Relaxed structures: In4GaP3Sb2

One point defect at a time was put into In4GaP3Sb2: P vacancy (next to 2 Ga and 2 In); Sb-on-P antisite (next to 4 In); Sb vacancy. The perfect cell has 30 atoms. Its lattice was held, and the atoms relaxed.

In4GaP3Sb2 (I-4m2), relaxed in r2SCAN:
{"group": "I-4m2", "cell": {"a": 4.29, "c": 30.453}, "sites": [["Ga", "2a", 0, 0, 0], ["In", "4e", 0, 0, 0.2025], ["In", "4e", 0, 0, 0.4128], ["P", "2d", 0, 0.5, 0.75], ["P", "4f", 0, 0.5, 0.5398], ["Sb", "4f", 0, 0.5, 0.1449]]}

In4GaP3Sb2 (I-4m2), relaxed in PBEsol:
{"group": "I-4m2", "cell": {"a": 4.272, "c": 30.256}, "sites": [["Ga", "2a", 0, 0, 0], ["In", "4e", 0, 0, 0.2026], ["In", "4e", 0, 0, 0.413], ["P", "2d", 0, 0.5, 0.75], ["P", "4f", 0, 0.5, 0.5397], ["Sb", "4f", 0, 0.5, 0.1448]]}

A neutral P vacancy (next to 2 Ga and 2 In) in In4GaP3Sb2 (I-4m2), 30-atom cell, relaxed in r2SCAN:
29
Lattice="4.2899 4.2899 0 8.5798 -4.2899 0 -2.1449 -2.1449 -15.2266" pbc="T T T"
P 6.429 -4.299 -14.091
P 2.145 0 -14.125
P 6.441 0.009 -14.091
In 4.29 -4.29 -12.591
In -0.009 -0.048 -12.62
In 4.299 0.048 -12.62
Sb 8.583 -2.173 -10.863
Sb 4.287 -2.117 -10.863
Sb 0 -2.145 -10.8
In 6.435 -2.145 -9.076
In 2.173 -2.116 -9.03
In 2.117 2.116 -9.03
P 6.42 -4.287 -7.618
P 6.45 -0.003 -7.618
P 2.145 0 -7.543
In 8.52 -4.329 -6.097
In 4.349 0.039 -6.097
In 8.58 0 -6.129
Sb 8.717 -2.167 -4.365
Sb 4.153 -2.123 -4.365
Sb 4.29 2.145 -4.238
In 6.435 -2.145 -2.792
In 2.152 1.67 -2.384
In 6.427 2.62 -2.384
P 10.615 -0.092 -1.389
P 6.545 0.092 -1.389
Ga 8.58 0 -0.115
Ga 4.653 -0.022 -0.012
Ga 12.506 0.022 -0.012

A neutral P vacancy (next to 2 Ga and 2 In) in In4GaP3Sb2 (I-4m2), 30-atom cell, relaxed in PBEsol:
29
Lattice="4.2723 4.2723 0 8.5446 -4.2723 0 -2.1362 -2.1362 -15.1282" pbc="T T T"
P 2.136 0 -14.06
P 6.409 -4.281 -14.017
P 6.407 0.008 -14.017
In -0.001 -0.043 -12.558
In 4.273 0.043 -12.558
In 4.272 -4.272 -12.537
Sb 8.552 -2.162 -10.8
Sb 4.265 -2.111 -10.8
Sb 0 -2.136 -10.736
In 2.163 -2.107 -8.966
In 6.408 -2.136 -9.022
In 2.109 2.107 -8.966
P 6.396 -4.264 -7.559
P 6.421 -0.008 -7.559
P 2.136 0 -7.479
In 8.545 0 -6.08
In 8.484 -4.309 -6.041
In 4.333 0.036 -6.041
Sb 8.732 -2.157 -4.308
Sb 4.085 -2.116 -4.308
Sb 4.272 2.136 -4.172
In 6.408 -2.136 -2.805
In 2.162 1.632 -2.285
In 6.382 2.64 -2.285
P 10.573 -0.094 -1.407
P 6.516 0.094 -1.407
Ga 4.592 -0.024 -0.067
Ga 8.545 0 -0.123
Ga 12.497 0.024 -0.067

A neutral Sb-on-P antisite (next to 4 In) in In4GaP3Sb2 (I-4m2), 30-atom cell, relaxed in r2SCAN:
{"group": "F222", "cell": {"a": 6.067, "b": 18.2, "c": 30.453}, "sites": [["Ga", "4d", 0.25, 0.25, 0.75], ["Ga", "8i", 0.25, 0.083, 0.25], ["In", "8h", 0.25, 0.25, 0.1647], ["In", "8h", 0.25, 0.25, 0.5475], ["In", "16k", 0.2318, 0.0898, 0.0513], ["In", "16k", 0.2459, 0.0832, 0.6639], ["P", "8f", 0, 0.1697, 0], ["P", "8g", 0, 0, 0.2889], ["P", "16k", 0.0006, 0.1661, 0.7892], ["Sb", "4b", 0, 0, 0.5], ["Sb", "8g", 0, 0, 0.1077], ["Sb", "16k", 0.0015, 0.1689, 0.6067]]}

A neutral Sb-on-P antisite (next to 4 In) in In4GaP3Sb2 (I-4m2), 30-atom cell, relaxed in PBEsol:
{"group": "F222", "cell": {"a": 6.042, "b": 18.126, "c": 30.256}, "sites": [["Ga", "4d", 0.25, 0.25, 0.75], ["Ga", "8i", 0.25, 0.083, 0.25], ["In", "8h", 0.25, 0.25, 0.165], ["In", "8h", 0.25, 0.25, 0.5474], ["In", "16k", 0.2317, 0.0898, 0.0514], ["In", "16k", 0.2458, 0.0832, 0.6642], ["P", "8f", 0, 0.1695, 0], ["P", "8g", 0, 0, 0.2888], ["P", "16k", 0.0007, 0.166, 0.789], ["Sb", "4b", 0, 0, 0.5], ["Sb", "8g", 0, 0, 0.1079], ["Sb", "16k", 0.0018, 0.1691, 0.6068]]}

A neutral Sb vacancy in In4GaP3Sb2 (I-4m2), 30-atom cell, relaxed in r2SCAN:
29
Lattice="4.2899 4.2899 0 8.5798 -4.2899 0 -2.1449 -2.1449 -15.2266" pbc="T T T"
Ga 2.214 -2.15 -15.175
Ga 10.656 -2.14 -15.175
Ga 6.435 -2.145 -15.135
P 2.145 0 -13.979
P 6.431 -4.31 -13.921
P 6.439 0.02 -13.921
In 0.029 -0.536 -12.513
In 4.261 0.536 -12.513
In 4.29 -4.29 -12.447
Sb 8.818 -2.385 -10.816
Sb 4.052 -1.905 -10.816
In 6.435 -2.145 -9.19
In 1.606 -2.108 -9.134
In 2.684 2.108 -9.134
P 6.463 -4.29 -7.707
P 6.407 0 -7.707
P 2.145 0 -7.636
In 8.58 0 -6.302
In 8.572 -4.216 -6.221
In 4.298 -0.074 -6.221
Sb 4.29 2.145 -4.459
Sb 4.285 -2.192 -4.413
Sb 8.584 -2.098 -4.413
In 6.435 -2.145 -2.645
In 2.162 2.13 -2.638
In 6.418 2.159 -2.638
P 2.145 0 -1.156
P 6.461 -0.003 -1.2
P 10.698 0.003 -1.2

A neutral Sb vacancy in In4GaP3Sb2 (I-4m2), 30-atom cell, relaxed in PBEsol:
29
Lattice="4.2723 4.2723 0 8.5446 -4.2723 0 -2.1362 -2.1362 -15.1282" pbc="T T T"
Ga 2.205 -2.141 -15.062
Ga 10.612 -2.131 -15.062
Ga 6.408 -2.136 -15.028
P 2.136 0 -13.869
P 6.411 -4.291 -13.816
P 6.406 0.019 -13.816
In 4.272 -4.272 -12.364
In 0.03 -0.554 -12.413
In 4.242 0.554 -12.413
Sb 8.792 -2.384 -10.749
Sb 4.025 -1.889 -10.749
In 1.578 -2.096 -9.102
In 6.408 -2.136 -9.14
In 2.694 2.096 -9.102
P 6.438 -4.279 -7.675
P 6.379 0.007 -7.675
P 2.136 0 -7.609
In 8.545 0 -6.281
In 8.539 -4.193 -6.197
In 4.278 -0.079 -6.197
Sb 4.265 -2.189 -4.384
Sb 8.552 -2.084 -4.384
Sb 4.272 2.136 -4.436
In 6.408 -2.136 -2.623
In 2.158 2.119 -2.611
In 6.387 2.153 -2.611
P 6.435 -0.004 -1.186
P 10.654 0.004 -1.186
P 2.136 0 -1.132
